Relaxed structures from a DFT study of Na on Si's site in Si (Fd-3m)

They can include metastable forms and reference structures, such as a clean host or a free molecule. Learned potentials proposed many of the starting structures, and made any amorphous part.

A periodic cell (NaSi53, charge -3), relaxed in r2SCAN with forces of up to 0.12 eV/Å left:
54
Lattice="8.1665 -8.1665 0 8.1665 0 8.1665 0 -8.1665 8.1665" pbc="T T T"
Na 8.236 -6.943 1.356
Si 1.975 -0.607 1.929
Si 4.752 -3.419 1.999
Si 6.72 -5.364 2.818
Si 8.944 -10.218 3.349
Si 3.424 -4.792 3.41
Si 6.105 -7.544 3.451
Si 7.545 -8.903 4.715
Si 10.265 -6.197 4.722
Si 2.027 -3.454 4.747
Si 4.799 -0.694 4.742
Si 4.745 -6.178 4.799
Si 7.516 -3.42 4.79
Si 8.928 -13.02 6.133
Si 11.606 -10.267 6.097
Si 6.151 -10.237 6.096
Si 8.87 -7.52 6.11
Si 6.121 -4.785 6.144
Si 3.358 -7.487 6.168
Si 7.526 -11.624 7.427
Si 12.968 -6.183 7.421
Si 4.753 -8.89 7.455
Si 10.239 -8.897 7.459
Si 7.499 -6.154 7.476
Si 4.775 -3.435 7.525
Si 10.235 -3.405 7.453
Si 7.66 -0.551 7.546
Si 1.888 -6.337 7.574
Si 11.52 -13.039 8.732
Si 14.381 -10.174 8.728
Si 6.101 -12.931 8.786
Si 8.858 -10.257 8.832
Si 6.124 -7.53 8.829
Si 11.599 -7.513 8.827
Si 8.874 -4.778 8.826
Si 3.366 -10.19 8.87
Si 10.239 -11.644 10.158
Si 7.489 -8.891 10.196
Si 12.994 -8.885 10.154
Si 4.739 -6.159 10.166
Si 10.229 -6.148 10.192
Si 7.514 -3.381 10.163
Si 11.582 -15.757 11.522
Si 14.323 -12.965 11.501
Si 11.588 -10.236 11.522
Si 8.905 -12.936 11.62
Si 6.13 -10.264 11.573
Si 8.863 -7.522 11.561
Si 12.962 -11.606 12.877
Si 10.233 -8.892 12.919
Si 7.495 -6.146 12.914
Si 14.354 -15.747 14.283
Si 11.592 -12.964 14.262
Si 8.823 -10.194 14.326

A periodic cell (NaSi53, charge -1), relaxed in r2SCAN with forces of up to 0.13 eV/Å left:
54
Lattice="8.1665 -8.1665 0 8.1665 0 8.1665 0 -8.1665 8.1665" pbc="T T T"
Na 9.126 -7.79 1.681
Si 7.218 -5.859 2.074
Si 4.55 -3.184 2.175
Si 2.778 -1.411 2.559
Si 6.095 -7.47 3.349
Si 8.872 -10.323 3.424
Si 3.35 -4.774 3.44
Si 7.523 -8.822 4.656
Si 10.185 -6.156 4.654
Si 7.49 -3.38 4.75
Si 4.747 -6.133 4.75
Si 1.99 -3.488 4.879
Si 4.85 -0.623 4.884
Si 6.136 -10.177 6.021
Si 11.585 -10.223 6.129
Si 8.847 -7.482 6.074
Si 3.33 -7.43 6.111
Si 6.111 -4.749 6.094
Si 8.822 -13.01 6.23
Si 4.789 -8.785 7.362
Si 10.204 -8.839 7.445
Si 7.484 -6.119 7.432
Si 10.148 -3.424 7.355
Si 7.443 -11.529 7.451
Si 12.894 -6.067 7.452
Si 4.765 -3.407 7.503
Si 1.862 -6.329 7.604
Si 7.682 -0.501 7.598
Si 3.369 -10.175 8.58
Si 11.5 -13.001 8.724
Si 14.363 -10.141 8.722
Si 5.973 -12.771 8.822
Si 8.826 -10.189 8.815
Si 6.129 -7.486 8.807
Si 11.557 -7.462 8.81
Si 8.852 -4.762 8.804
Si 10.214 -11.577 10.12
Si 12.948 -8.846 10.118
Si 4.75 -6.117 10.13
Si 7.484 -3.382 10.128
Si 7.483 -8.829 10.188
Si 10.199 -6.117 10.181
Si 8.836 -12.898 11.512
Si 14.291 -12.923 11.506
Si 11.563 -10.193 11.485
Si 11.691 -15.677 11.592
Si 6.134 -10.147 11.608
Si 8.831 -7.461 11.561
Si 12.922 -11.552 12.844
Si 10.213 -8.841 12.879
Si 7.465 -6.095 12.92
Si 11.542 -12.937 14.179
Si 8.8 -10.131 14.27
Si 14.372 -15.614 14.397

A periodic cell (NaSi53, charge -1, net moment 2 μB), relaxed in r2SCAN with forces of up to 0.15 eV/Å left:
54
Lattice="8.1665 -8.1665 0 8.1665 0 8.1665 0 -8.1665 8.1665" pbc="T T T"
Na 8.857 -7.488 1.652
Si 4.76 -3.405 1.97
Si 7.036 -5.673 2.411
Si 2.506 -1.138 2.423
Si 8.82 -10.281 3.408
Si 6.051 -7.512 3.407
Si 3.403 -4.763 3.372
Si 7.493 -8.839 4.714
Si 10.204 -6.126 4.713
Si 4.714 -6.142 4.773
Si 2.024 -3.453 4.776
Si 7.499 -3.351 4.775
Si 4.813 -0.666 4.773
Si 8.888 -13.007 6.145
Si 6.123 -10.21 6.072
Si 11.585 -10.225 6.09
Si 8.848 -7.483 6.094
Si 3.329 -7.444 6.143
Si 6.107 -4.748 6.09
Si 7.515 -11.572 7.41
Si 10.22 -8.856 7.438
Si 4.761 -8.817 7.409
Si 7.476 -6.113 7.438
Si 12.933 -6.15 7.407
Si 10.182 -3.398 7.408
Si 4.764 -3.402 7.481
Si 1.889 -6.281 7.571
Si 7.637 -0.524 7.572
Si 11.515 -12.984 8.719
Si 6.088 -12.895 8.728
Si 3.438 -10.241 8.727
Si 14.345 -10.153 8.721
Si 8.842 -10.208 8.806
Si 6.126 -7.491 8.807
Si 11.57 -7.479 8.805
Si 8.853 -4.761 8.806
Si 10.231 -11.579 10.123
Si 12.945 -8.864 10.124
Si 4.754 -6.102 10.123
Si 7.467 -3.387 10.125
Si 7.487 -8.847 10.171
Si 10.208 -6.124 10.17
Si 14.303 -12.939 11.512
Si 6.12 -10.211 11.535
Si 11.56 -10.195 11.511
Si 8.847 -7.485 11.542
Si 11.646 -15.621 11.574
Si 8.876 -12.853 11.573
Si 12.933 -11.566 12.851
Si 10.212 -8.846 12.902
Si 7.486 -6.121 12.902
Si 11.574 -12.924 14.235
Si 14.365 -15.688 14.309
Si 8.81 -10.132 14.311

A periodic cell (NaSi53, charge +1), relaxed in r2SCAN with forces of up to 0.12 eV/Å left:
54
Lattice="8.1665 -8.1665 0 8.1665 0 8.1665 0 -8.1665 8.1665" pbc="T T T"
Na 8.737 -7.591 1.569
Si 4.767 -3.4 2.081
Si 7.064 -5.691 2.381
Si 2.475 -1.097 2.377
Si 8.839 -10.277 3.422
Si 6.053 -7.493 3.422
Si 3.383 -4.785 3.4
Si 7.508 -8.824 4.729
Si 10.195 -6.137 4.729
Si 4.711 -6.12 4.809
Si 2.049 -3.457 4.809
Si 7.476 -3.359 4.789
Si 4.807 -0.689 4.788
Si 8.831 -12.996 6.136
Si 6.13 -10.205 6.064
Si 11.581 -10.216 6.119
Si 3.339 -7.502 6.135
Si 8.852 -7.481 6.107
Si 6.115 -4.751 6.119
Si 7.508 -11.542 7.431
Si 4.793 -8.827 7.431
Si 12.911 -6.133 7.429
Si 10.197 -3.421 7.428
Si 7.603 -0.559 7.419
Si 10.216 -8.843 7.452
Si 1.87 -6.301 7.498
Si 7.489 -6.117 7.451
Si 4.761 -3.404 7.495
Si 11.49 -13.01 8.745
Si 6.083 -12.877 8.738
Si 3.456 -10.252 8.738
Si 14.361 -10.137 8.748
Si 8.848 -10.195 8.814
Si 6.138 -7.485 8.814
Si 11.567 -7.475 8.814
Si 8.856 -4.765 8.813
Si 10.22 -11.574 10.126
Si 12.948 -8.84 10.132
Si 4.759 -6.114 10.127
Si 7.493 -3.383 10.131
Si 7.499 -8.835 10.168
Si 10.208 -6.123 10.17
Si 14.289 -12.913 11.493
Si 11.587 -10.212 11.494
Si 8.852 -7.48 11.536
Si 11.639 -15.624 11.571
Si 8.878 -12.861 11.569
Si 6.154 -10.179 11.555
Si 12.937 -11.564 12.859
Si 10.236 -8.853 12.853
Si 7.479 -6.097 12.854
Si 11.575 -12.924 14.228
Si 14.341 -15.615 14.267
Si 8.885 -10.156 14.269

A periodic cell (NaSi53, charge +1, net moment 2 μB), relaxed in r2SCAN:
54
Lattice="8.1665 -8.1665 0 8.1665 0 8.1665 0 -8.1665 8.1665" pbc="T T T"
Si 4.766 -3.399 2.069
Si 7.191 -5.831 2.281
Si 2.335 -0.975 2.282
Si 8.824 -10.246 3.417
Si 6.088 -7.507 3.418
Si 3.388 -4.777 3.404
Si 7.501 -8.833 4.746
Si 10.195 -6.138 4.745
Si 4.746 -6.126 4.776
Si 2.04 -3.419 4.778
Si 7.488 -3.383 4.778
Si 4.782 -0.676 4.778
Si 8.822 -12.93 6.112
Si 6.133 -10.2 6.097
Si 11.574 -10.211 6.124
Si 3.404 -7.509 6.113
Si 8.848 -7.485 6.119
Si 6.12 -4.759 6.123
Si 2.174 -5.993 7.329
Si 7.355 -0.81 7.33
Si 7.499 -11.538 7.465
Si 4.795 -8.834 7.465
Si 10.21 -8.846 7.465
Si 7.487 -6.121 7.465
Si 12.903 -6.134 7.466
Si 4.763 -3.403 7.491
Si 10.199 -3.429 7.465
Si 6.093 -12.895 8.769
Si 11.575 -12.925 8.838
Si 3.438 -10.239 8.769
Si 8.85 -10.191 8.838
Si 14.284 -10.214 8.838
Si 6.143 -7.482 8.838
Si 11.555 -7.488 8.838
Si 8.847 -4.777 8.838
Na 8.848 -15.65 9.084
Si 10.208 -11.557 10.18
Si 7.491 -8.842 10.197
Si 12.921 -8.844 10.181
Si 4.776 -6.126 10.18
Si 10.205 -6.128 10.197
Si 7.488 -3.412 10.179
Si 11.607 -15.632 11.582
Si 8.869 -12.892 11.582
Si 14.288 -12.925 11.556
Si 6.141 -10.19 11.572
Si 11.574 -10.211 11.556
Si 8.847 -7.485 11.559
Si 12.93 -11.569 12.916
Si 10.21 -8.844 12.902
Si 7.487 -6.124 12.902
Si 14.292 -15.625 14.278
Si 11.561 -12.939 14.263
Si 8.876 -10.206 14.278

A periodic cell (NaSi53, charge -2, net moment 1 μB), relaxed in r2SCAN with forces of up to 0.18 eV/Å left:
54
Lattice="8.1665 -8.1665 0 8.1665 0 8.1665 0 -8.1665 8.1665" pbc="T T T"
Na 8.306 -6.976 1.421
Si 4.787 -3.449 2.027
Si 2.083 -0.737 1.994
Si 6.697 -5.347 2.804
Si 8.874 -10.239 3.362
Si 6.08 -7.533 3.443
Si 3.414 -4.795 3.405
Si 7.518 -8.879 4.717
Si 10.231 -6.175 4.72
Si 2.035 -3.446 4.748
Si 4.791 -0.699 4.742
Si 4.729 -6.172 4.804
Si 7.517 -3.392 4.808
Si 8.907 -13.009 6.137
Si 6.15 -10.24 6.085
Si 11.586 -10.243 6.101
Si 8.861 -7.516 6.105
Si 6.122 -4.782 6.128
Si 3.361 -7.49 6.171
Si 7.524 -11.606 7.432
Si 4.776 -8.882 7.445
Si 12.952 -6.182 7.425
Si 10.228 -3.432 7.443
Si 10.223 -8.88 7.464
Si 7.494 -6.15 7.465
Si 4.77 -3.43 7.497
Si 1.918 -6.302 7.576
Si 7.639 -0.575 7.573
Si 11.525 -13.005 8.745
Si 14.346 -10.184 8.743
Si 6.113 -12.942 8.757
Si 3.414 -10.239 8.813
Si 8.85 -10.242 8.834
Si 6.133 -7.525 8.826
Si 11.586 -7.505 8.829
Si 8.868 -4.789 8.823
Si 7.489 -3.406 10.149
Si 10.226 -11.619 10.162
Si 7.489 -8.879 10.197
Si 12.967 -8.877 10.158
Si 4.754 -6.143 10.151
Si 10.218 -6.148 10.194
Si 11.587 -15.697 11.528
Si 14.312 -12.964 11.517
Si 11.582 -10.232 11.532
Si 8.884 -12.904 11.616
Si 6.137 -10.252 11.572
Si 8.861 -7.521 11.564
Si 12.952 -11.602 12.879
Si 10.229 -8.884 12.922
Si 7.495 -6.149 12.915
Si 11.59 -12.97 14.249
Si 14.351 -15.729 14.295
Si 8.837 -10.185 14.34

A periodic cell (NaSi53, net moment 1 μB), relaxed in r2SCAN with forces of up to 0.14 eV/Å left:
54
Lattice="8.1665 -8.1665 0 8.1665 0 8.1665 0 -8.1665 8.1665" pbc="T T T"
Na 9.021 -7.635 1.694
Si 4.652 -3.285 2.108
Si 7.13 -5.782 2.237
Si 2.652 -1.29 2.484
Si 8.855 -10.306 3.427
Si 6.067 -7.488 3.394
Si 3.36 -4.769 3.416
Si 7.514 -8.827 4.694
Si 10.189 -6.151 4.688
Si 4.727 -6.116 4.776
Si 7.478 -3.36 4.777
Si 2.014 -3.473 4.851
Si 4.838 -0.649 4.854
Si 6.133 -10.197 6.04
Si 11.586 -10.222 6.128
Si 3.337 -7.471 6.106
Si 8.85 -7.485 6.091
Si 6.114 -4.75 6.108
Si 8.821 -13.008 6.182
Si 7.472 -11.54 7.443
Si 4.795 -8.803 7.387
Si 7.486 -6.12 7.439
Si 12.9 -6.099 7.444
Si 10.167 -3.429 7.385
Si 10.21 -8.844 7.452
Si 1.858 -6.335 7.535
Si 4.769 -3.405 7.504
Si 7.687 -0.49 7.537
Si 3.404 -10.207 8.638
Si 11.489 -13.017 8.733
Si 14.377 -10.126 8.736
Si 6.018 -12.818 8.784
Si 8.835 -10.196 8.815
Si 6.133 -7.488 8.809
Si 11.561 -7.469 8.815
Si 8.851 -4.766 8.809
Si 10.211 -11.585 10.122
Si 12.949 -8.845 10.126
Si 4.75 -6.124 10.129
Si 7.489 -3.383 10.131
Si 7.488 -8.835 10.178
Si 10.201 -6.12 10.176
Si 8.848 -12.876 11.549
Si 14.288 -12.922 11.494
Si 11.575 -10.211 11.482
Si 8.839 -7.473 11.546
Si 11.674 -15.663 11.591
Si 6.134 -10.158 11.583
Si 12.928 -11.564 12.848
Si 10.225 -8.854 12.855
Si 7.468 -6.098 12.884
Si 11.556 -12.935 14.201
Si 14.37 -15.61 14.349
Si 8.843 -10.133 14.274

A periodic cell (NaSi53, net moment 3 μB), relaxed in r2SCAN with forces of up to 0.21 eV/Å left:
54
Lattice="8.1665 -8.1665 0 8.1665 0 8.1665 0 -8.1665 8.1665" pbc="T T T"
Si 7.477 -6.109 2.009
Si 4.778 -3.417 2.024
Si 2.673 -1.301 2.675
Si 8.78 -10.236 3.443
Si 6.113 -7.442 3.375
Si 3.381 -4.747 3.398
Si 7.46 -8.8 4.743
Si 4.743 -6.106 4.746
Si 10.164 -6.089 4.744
Si 7.466 -3.379 4.743
Si 2.017 -3.412 4.785
Si 4.769 -0.653 4.777
Si 8.8 -12.921 6.128
Si 6.104 -10.181 6.099
Si 11.552 -10.189 6.127
Si 3.376 -7.464 6.106
Si 8.832 -7.466 6.116
Si 6.104 -4.741 6.113
Si 2.065 -6.04 7.405
Si 7.408 -0.696 7.404
Si 7.454 -11.541 7.467
Si 4.756 -8.807 7.458
Si 10.191 -8.824 7.475
Si 7.468 -6.103 7.464
Si 12.906 -6.089 7.464
Si 4.748 -3.383 7.477
Si 10.171 -3.389 7.454
Si 6.135 -12.941 8.828
Si 11.547 -12.905 8.823
Si 3.44 -10.243 8.781
Si 8.826 -10.191 8.83
Si 14.271 -10.18 8.819
Si 6.117 -7.468 8.835
Si 11.557 -7.461 8.83
Si 8.833 -4.75 8.834
Na 9.336 -16.152 9.236
Si 10.185 -11.552 10.187
Si 7.472 -8.831 10.192
Si 12.922 -8.817 10.186
Si 4.753 -6.099 10.169
Si 10.197 -6.106 10.19
Si 7.466 -3.383 10.168
Si 8.81 -12.911 11.54
Si 11.549 -10.18 11.539
Si 11.598 -15.576 11.607
Si 14.271 -12.902 11.551
Si 6.106 -10.184 11.561
Si 8.828 -7.462 11.552
Si 12.905 -11.538 12.9
Si 10.191 -8.825 12.902
Si 7.462 -6.102 12.9
Si 14.28 -15.609 14.292
Si 11.546 -12.902 14.264
Si 8.826 -10.178 14.269

A periodic cell (NaSi53, charge +1), relaxed in r2SCAN with forces of up to 0.19 eV/Å left:
54
Lattice="8.1665 -8.1665 0 8.1665 0 8.1665 0 -8.1665 8.1665" pbc="T T T"
Si 4.724 -3.415 2.083
Si 7.256 -6.033 2.241
Si 2.105 -0.877 2.231
Si 3.352 -4.793 3.417
Si 8.766 -10.239 3.455
Si 6.064 -7.543 3.459
Si 7.441 -8.867 4.804
Si 4.697 -6.105 4.821
Si 10.167 -6.14 4.763
Si 2.039 -3.443 4.815
Si 7.457 -3.389 4.767
Si 4.75 -0.678 4.763
Si 8.731 -12.926 6.096
Si 6.065 -10.243 6.142
Si 11.563 -10.198 6.139
Si 3.378 -7.574 6.097
Si 8.813 -7.495 6.131
Si 6.104 -4.742 6.146
Si 2.669 -5.47 6.755
Si 7.438 -11.578 7.505
Si 4.73 -8.869 7.502
Si 10.185 -8.847 7.479
Si 12.88 -6.15 7.477
Si 7.459 -6.124 7.477
Si 10.16 -3.429 7.478
Si 4.834 -3.301 7.515
Si 7.499 -0.641 7.506
Na 9.401 -15.043 8.621
Si 6.064 -12.95 8.833
Si 11.627 -12.847 8.806
Si 3.359 -10.242 8.831
Si 8.813 -10.205 8.834
Si 6.101 -7.494 8.833
Si 14.349 -10.125 8.883
Si 11.534 -7.498 8.86
Si 8.808 -4.773 8.858
Si 10.181 -11.575 10.163
Si 12.892 -8.855 10.217
Si 7.457 -8.85 10.194
Si 4.732 -6.126 10.163
Si 10.171 -6.135 10.199
Si 7.453 -3.415 10.217
Si 11.546 -15.626 11.56
Si 8.847 -12.926 11.562
Si 14.238 -12.943 11.557
Si 6.104 -10.201 11.565
Si 11.531 -10.238 11.559
Si 8.814 -7.494 11.559
Si 12.884 -11.591 12.923
Si 10.162 -8.877 12.899
Si 7.433 -6.145 12.898
Si 14.285 -15.656 14.313
Si 11.528 -12.948 14.29
Si 8.82 -10.191 14.317

A periodic cell (NaSi53, net moment 1 μB), relaxed in r2SCAN with forces of up to 0.16 eV/Å left:
54
Lattice="8.1665 -8.1665 0 8.1665 0 8.1665 0 -8.1665 8.1665" pbc="T T T"
Na 8.082 -7.96 0.354
Si 4.79 -3.389 2.074
Si 2.086 -0.671 2.075
Si 7.42 -5.946 2.268
Si 8.864 -10.202 3.391
Si 6.126 -7.504 3.428
Si 3.414 -4.767 3.406
Si 4.718 -0.653 4.741
Si 7.519 -8.846 4.767
Si 4.757 -6.132 4.778
Si 10.229 -6.091 4.797
Si 2.041 -3.421 4.771
Si 7.449 -3.314 4.866
Si 6.164 -10.207 6.134
Si 11.577 -10.222 6.126
Si 8.87 -7.48 6.133
Si 8.89 -12.975 6.158
Si 3.401 -7.466 6.162
Si 6.118 -4.78 6.155
Si 6.826 -1.416 6.729
Si 7.535 -11.571 7.482
Si 10.225 -8.855 7.48
Si 4.798 -8.835 7.476
Si 7.504 -6.131 7.488
Si 12.974 -6.13 7.505
Si 4.688 -3.483 7.51
Si 10.277 -3.41 7.519
Si 1.977 -6.235 7.56
Si 11.494 -13.011 8.844
Si 6.169 -12.92 8.846
Si 14.238 -10.299 8.828
Si 11.584 -7.487 8.841
Si 8.871 -4.766 8.844
Si 3.438 -10.171 8.854
Si 8.869 -10.205 8.864
Si 6.138 -7.478 8.861
Si 10.228 -11.567 10.216
Si 7.5 -8.843 10.206
Si 12.961 -8.846 10.177
Si 4.769 -6.112 10.205
Si 10.228 -6.128 10.204
Si 7.506 -3.4 10.19
Si 11.533 -15.599 11.557
Si 8.889 -12.867 11.648
Si 14.315 -12.924 11.562
Si 6.131 -10.167 11.592
Si 11.613 -10.204 11.561
Si 8.866 -7.49 11.568
Si 12.972 -11.559 12.928
Si 10.262 -8.826 12.911
Si 7.513 -6.118 12.918
Si 14.259 -15.631 14.223
Si 11.633 -12.92 14.315
Si 8.985 -10.208 14.303

A periodic cell (NaSi53, charge -1), relaxed in r2SCAN with forces of up to 0.17 eV/Å left:
54
Lattice="8.1665 -8.1665 0 8.1665 0 8.1665 0 -8.1665 8.1665" pbc="T T T"
Na 8.171 -8.117 0.225
Si 7.513 -6.115 2.15
Si 4.792 -3.373 2.059
Si 2.049 -0.651 2.136
Si 8.851 -10.208 3.419
Si 6.128 -7.484 3.428
Si 3.419 -4.751 3.402
Si 7.502 -8.839 4.782
Si 4.759 -6.126 4.775
Si 10.245 -6.094 4.794
Si 2.044 -3.41 4.775
Si 7.506 -3.4 4.78
Si 4.763 -0.665 4.779
Si 8.91 -12.958 6.15
Si 6.144 -10.199 6.149
Si 11.578 -10.212 6.138
Si 8.866 -7.468 6.136
Si 3.384 -7.429 6.148
Si 6.127 -4.76 6.135
Si 6.708 -1.463 6.666
Si 7.531 -11.574 7.481
Si 4.768 -8.812 7.476
Si 10.216 -8.845 7.484
Si 7.492 -6.118 7.486
Si 12.958 -6.101 7.509
Si 4.704 -3.469 7.511
Si 10.237 -3.38 7.509
Si 1.922 -6.258 7.567
Si 11.49 -13.016 8.799
Si 14.228 -10.271 8.84
Si 11.582 -7.479 8.846
Si 8.861 -4.756 8.848
Si 6.193 -12.944 8.859
Si 8.866 -10.207 8.865
Si 3.392 -10.14 8.856
Si 6.13 -7.473 8.862
Si 10.232 -11.587 10.198
Si 7.495 -8.841 10.207
Si 12.952 -8.84 10.198
Si 4.754 -6.104 10.197
Si 10.223 -6.117 10.207
Si 7.493 -3.386 10.193
Si 11.561 -15.609 11.582
Si 8.894 -12.941 11.589
Si 14.303 -12.915 11.559
Si 6.148 -10.186 11.601
Si 11.588 -10.203 11.559
Si 8.857 -7.481 11.571
Si 12.957 -11.547 12.929
Si 10.243 -8.828 12.922
Si 7.508 -6.096 12.921
Si 14.264 -15.594 14.25
Si 11.611 -12.895 14.324
Si 8.914 -10.235 14.255

A periodic cell (NaSi53, charge -2, net moment 1 μB), relaxed in r2SCAN with forces of up to 0.12 eV/Å left:
54
Lattice="8.1665 -8.1665 0 8.1665 0 8.1665 0 -8.1665 8.1665" pbc="T T T"
Na 8.416 -6.988 1.463
Si 4.807 -3.46 2.001
Si 2.121 -0.777 2.025
Si 6.706 -5.357 2.716
Si 8.853 -10.232 3.344
Si 6.066 -7.509 3.41
Si 3.403 -4.774 3.379
Si 7.501 -8.858 4.688
Si 10.212 -6.147 4.691
Si 2.019 -3.424 4.717
Si 4.779 -0.67 4.722
Si 4.719 -6.152 4.776
Si 7.506 -3.355 4.796
Si 8.893 -12.984 6.093
Si 6.123 -10.209 6.057
Si 11.573 -10.225 6.069
Si 3.339 -7.455 6.141
Si 8.842 -7.491 6.076
Si 6.101 -4.752 6.101
Si 7.512 -11.579 7.383
Si 4.746 -8.852 7.419
Si 10.209 -8.858 7.43
Si 12.931 -6.158 7.379
Si 7.472 -6.125 7.437
Si 10.205 -3.396 7.423
Si 1.896 -6.26 7.53
Si 4.753 -3.402 7.474
Si 7.624 -0.517 7.561
Si 11.504 -12.982 8.707
Si 6.113 -12.931 8.698
Si 14.334 -10.15 8.705
Si 3.421 -10.237 8.797
Si 8.832 -10.219 8.8
Si 6.112 -7.502 8.799
Si 11.573 -7.482 8.797
Si 8.847 -4.763 8.797
Si 10.209 -11.598 10.131
Si 12.954 -8.858 10.126
Si 4.728 -6.117 10.118
Si 7.464 -3.377 10.117
Si 7.471 -8.857 10.169
Si 10.205 -6.123 10.164
Si 11.58 -15.672 11.511
Si 14.291 -12.942 11.482
Si 6.121 -10.229 11.55
Si 11.556 -10.201 11.5
Si 8.843 -7.494 11.534
Si 8.855 -12.87 11.592
Si 12.931 -11.574 12.843
Si 10.208 -8.855 12.899
Si 7.474 -6.122 12.882
Si 11.563 -12.934 14.221
Si 14.34 -15.706 14.266
Si 8.813 -10.139 14.329

A periodic cell (NaSi127, charge -1), relaxed in r2SCAN with forces of up to 0.11 eV/Å left:
128
Lattice="10.8887 -10.8887 0 10.8887 0 10.8887 0 -10.8887 10.8887" pbc="T T T"
Na 11.883 -10.501 1.488
Si 7.473 -6.118 2.053
Si 4.699 -3.339 2.071
Si 9.932 -8.591 2.229
Si 2.733 -1.374 2.639
Si 11.557 -13.006 3.447
Si 8.809 -10.235 3.413
Si 6.127 -7.498 3.412
Si 3.382 -4.762 3.419
Si 10.218 -11.568 4.753
Si 7.47 -8.86 4.791
Si 12.925 -8.863 4.751
Si 4.761 -6.126 4.757
Si 10.215 -6.117 4.789
Si 2.015 -3.452 4.826
Si 7.484 -3.403 4.758
Si 4.814 -0.655 4.832
Si 8.852 -12.932 6.119
Si 14.292 -12.933 6.126
Si 6.108 -10.213 6.146
Si 11.571 -10.214 6.13
Si 3.402 -7.482 6.129
Si 8.848 -7.493 6.13
Si 6.122 -4.765 6.123
Si 11.565 -15.691 6.185
Si 10.2 -14.294 7.494
Si 7.489 -11.575 7.481
Si 12.934 -11.575 7.491
Si 10.209 -8.852 7.49
Si 4.75 -8.846 7.49
Si 15.647 -8.839 7.496
Si 2.036 -6.158 7.521
Si 7.484 -6.125 7.487
Si 12.931 -6.132 7.482
Si 4.759 -3.402 7.489
Si 10.2 -3.385 7.495
Si 7.515 -0.677 7.523
Si 6.124 -12.926 8.848
Si 6.115 -7.481 8.85
Si 11.615 -18.424 8.89
Si 14.298 -15.664 8.854
Si 8.832 -15.644 8.859
Si 11.565 -12.932 8.854
Si 17.02 -12.94 8.854
Si 8.845 -10.214 8.852
Si 14.288 -10.208 8.855
Si 3.357 -10.142 8.872
Si 11.57 -7.489 8.853
Si 8.838 -4.757 8.852
Si 10.232 -17.007 10.179
Si 7.468 -14.291 10.225
Si 12.933 -14.295 10.205
Si 10.207 -11.571 10.217
Si 15.652 -11.576 10.206
Si 4.767 -11.52 10.161
Si 12.927 -8.85 10.217
Si 18.359 -8.87 10.178
Si 7.482 -8.845 10.205
Si 4.768 -6.122 10.228
Si 10.204 -6.123 10.205
Si 15.646 -6.107 10.225
Si 7.476 -3.41 10.228
Si 12.88 -3.407 10.162
Si 1.958 -8.926 10.308
Si 10.271 -0.593 10.32
Si 3.404 -12.933 11.434
Si 14.269 -18.402 11.501
Si 8.806 -18.338 11.494
Si 19.753 -12.912 11.508
Si 17.014 -15.658 11.569
Si 6.101 -15.634 11.609
Si 11.565 -15.65 11.572
Si 8.842 -12.933 11.579
Si 14.29 -12.933 11.574
Si 6.126 -10.21 11.573
Si 11.565 -10.21 11.585
Si 17.005 -10.208 11.572
Si 8.841 -7.483 11.572
Si 14.288 -7.485 11.578
Si 11.567 -4.767 11.573
Si 12.95 -17.019 12.895
Si 10.207 -14.291 12.936
Si 15.653 -14.298 12.93
Si 7.487 -11.569 12.938
Si 12.93 -11.574 12.939
Si 18.371 -11.593 12.9
Si 4.757 -8.831 12.902
Si 10.2 -8.842 12.937
Si 15.647 -8.85 12.935
Si 7.483 -6.123 12.938
Si 12.927 -6.129 12.936
Si 10.19 -3.396 12.902
Si 14.371 -21.091 14.339
Si 11.59 -18.353 14.291
Si 17.009 -18.383 14.294
Si 8.854 -15.66 14.299
Si 14.283 -15.657 14.29
Si 19.742 -15.65 14.295
Si 6.119 -12.911 14.311
Si 11.562 -12.929 14.305
Si 17.009 -12.929 14.292
Si 8.842 -10.206 14.305
Si 14.285 -10.206 14.305
Si 11.564 -7.485 14.303
Si 15.65 -17.015 15.648
Si 18.372 -14.292 15.648
Si 12.93 -14.292 15.658
Si 10.205 -11.564 15.664
Si 15.647 -11.573 15.659
Si 7.482 -8.847 15.67
Si 12.923 -8.846 15.664
Si 10.207 -6.123 15.669
Si 14.286 -18.382 17.005
Si 19.739 -18.38 17.03
Si 17.01 -15.653 17.017
Si 11.569 -15.64 17.036
Si 8.839 -12.93 17.017
Si 14.277 -12.921 17.031
Si 11.566 -10.208 17.035
Si 17.049 -21.09 17.08
Si 18.371 -17.013 18.379
Si 15.648 -14.289 18.375
Si 12.923 -11.56 18.407
Si 10.21 -8.85 18.403
Si 16.996 -18.359 19.747
Si 14.282 -15.654 19.734
Si 19.78 -21.14 19.78
Si 11.506 -12.878 19.768
